Relaxed structures: ZrPtSi

In ZrPtSi, one Si atom in 9 (next to 3 Pt and 6 Zr) was replaced by Sn or Bi. All runs used one cell of 27 atoms, in which the atoms and the lattice relaxed.

ZrPtSi (P31m), relaxed in PBEsol (our DFT code):
{"group": "P31m", "cell": {"a": 6.554, "c": 3.9}, "sites": [["Pt", "3c", 0, 0.7441, 0.501], ["Si", "1a", 0, 0, 0.0015], ["Si", "2b", "1/3", "2/3", 0.4993], ["Zr", "3c", 0, 0.4142, 0.999]]}

ZrPtSi (P31m), relaxed in BEEF-vdW (VASP):
{"group": "P31m", "cell": {"a": 6.645, "c": 3.931}, "sites": [["Pt", "3c", 0, 0.2576, 0.4997], ["Si", "1a", 0, 0, 0.9994], ["Si", "2b", "1/3", "2/3", 0.5002], ["Zr", "3c", 0, 0.5871, 0.0004]]}

Sn substituting for Si (next to 3 Pt and 6 Zr) in ZrPtSi (P31m), 1 in 9, relaxed in PBEsol (our DFT code):
{"group": "R3", "cell": {"a": 11.453, "c": 11.747}, "sites": [["Pt", "9b", 0.0707, 0.5744, 0.168], ["Pt", "9b", 0.0851, 0.8375, 0.1665], ["Pt", "9b", 0.0862, 0.579, 0.4999], ["Si", "3a", 0, 0, 0.1676], ["Si", "3a", 0, 0, 0.8323], ["Si", "9b", 0.0011, 0.6672, 0.6673], ["Si", "9b", 0.0021, 0.334, 0.1663], ["Sn", "3a", 0, 0, 0.4993], ["Zr", "9b", 0.1909, 0.4661, 0.337], ["Zr", "9b", 0.1922, 0.4655, 0.9949], ["Zr", "9b", 0.1939, 0.0571, 0.0004]]}

Sn substituting for Si (next to 3 Pt and 6 Zr) in ZrPtSi (P31m), 1 in 9, relaxed in BEEF-vdW (VASP):
{"group": "R3", "cell": {"a": 11.617, "c": 11.845}, "sites": [["Pt", "9b", 0.0706, 0.5732, 0.1681], ["Pt", "9b", 0.0858, 0.8386, 0.1663], ["Pt", "9b", 0.0868, 0.5783, 0.4997], ["Si", "3a", 0, 0, 0.1679], ["Si", "3a", 0, 0, 0.8323], ["Si", "9b", 0.0011, 0.6672, 0.6672], ["Si", "9b", 0.002, 0.3339, 0.1663], ["Sn", "3a", 0, 0, 0.4993], ["Zr", "9b", 0.1908, 0.4654, 0.3372], ["Zr", "9b", 0.1923, 0.4647, 0.9948], ["Zr", "9b", 0.1939, 0.0579, 0.0006]]}

Sn substituting for Si (next to 3 Pt and 6 Zr) in ZrPtSi (P31m), 1 in 9, relaxed in r2SCAN (our DFT code):
{"group": "R3", "cell": {"a": 11.511, "c": 11.853}, "sites": [["Pt", "9b", 0.0704, 0.5734, 0.1683], ["Pt", "9b", 0.0859, 0.8387, 0.1665], ["Pt", "9b", 0.0868, 0.5784, 0.5], ["Si", "3a", 0, 0, 0.1675], ["Si", "3a", 0, 0, 0.8323], ["Si", "9b", 0.0011, 0.6673, 0.6674], ["Si", "9b", 0.002, 0.3341, 0.1662], ["Sn", "3a", 0, 0, 0.4991], ["Zr", "9b", 0.1907, 0.4659, 0.3371], ["Zr", "9b", 0.1922, 0.4652, 0.9947], ["Zr", "9b", 0.1938, 0.0571, 0.0003]]}

Bi substituting for Si (next to 3 Pt and 6 Zr) in ZrPtSi (P31m), 1 in 9, relaxed in PBEsol (our DFT code):
{"group": "R3", "cell": {"a": 11.499, "c": 11.758}, "sites": [["Bi", "3a", 0, 0, 0.4989], ["Pt", "9b", 0.0648, 0.5704, 0.1689], ["Pt", "9b", 0.0852, 0.8377, 0.1663], ["Pt", "9b", 0.0865, 0.5773, 0.4995], ["Si", "3a", 0, 0, 0.1676], ["Si", "3a", 0, 0, 0.8319], ["Si", "9b", 0.0003, 0.6682, 0.0008], ["Si", "9b", 0.0024, 0.3334, 0.1662], ["Zr", "9b", 0.1896, 0.4637, 0.3378], ["Zr", "9b", 0.1907, 0.4631, 0.9938], ["Zr", "9b", 0.1939, 0.0572, 0.0007]]}

Bi substituting for Si (next to 3 Pt and 6 Zr) in ZrPtSi (P31m), 1 in 9, relaxed in BEEF-vdW (VASP):
{"group": "R3", "cell": {"a": 11.669, "c": 11.856}, "sites": [["Bi", "3a", 0, 0, 0.1654], ["Pt", "9b", 0.0644, 0.5689, 0.8361], ["Pt", "9b", 0.0857, 0.8388, 0.8328], ["Pt", "9b", 0.0873, 0.5766, 0.166], ["Si", "3a", 0, 0, 0.4983], ["Si", "3a", 0, 0, 0.8344], ["Si", "9b", 0.0001, 0.3359, 0.4995], ["Si", "9b", 0.0005, 0.6684, 0.6676], ["Zr", "9b", 0.1896, 0.4627, 0.0046], ["Zr", "9b", 0.1909, 0.4623, 0.66], ["Zr", "9b", 0.1938, 0.058, 0.6674]]}

Bi substituting for Si (next to 3 Pt and 6 Zr) in ZrPtSi (P31m), 1 in 9, relaxed in r2SCAN (our DFT code):
{"group": "R3", "cell": {"a": 11.564, "c": 11.856}, "sites": [["Bi", "3a", 0, 0, 0.1655], ["Pt", "9b", 0.0639, 0.5687, 0.836], ["Pt", "9b", 0.0861, 0.8392, 0.8328], ["Pt", "9b", 0.0871, 0.5764, 0.1662], ["Si", "3a", 0, 0, 0.4983], ["Si", "3a", 0, 0, 0.8345], ["Si", "9b", 0.0002, 0.3357, 0.4995], ["Si", "9b", 0.0003, 0.6681, 0.6675], ["Zr", "9b", 0.1893, 0.463, 0.0044], ["Zr", "9b", 0.1909, 0.4626, 0.6603], ["Zr", "9b", 0.1938, 0.0574, 0.6673]]}
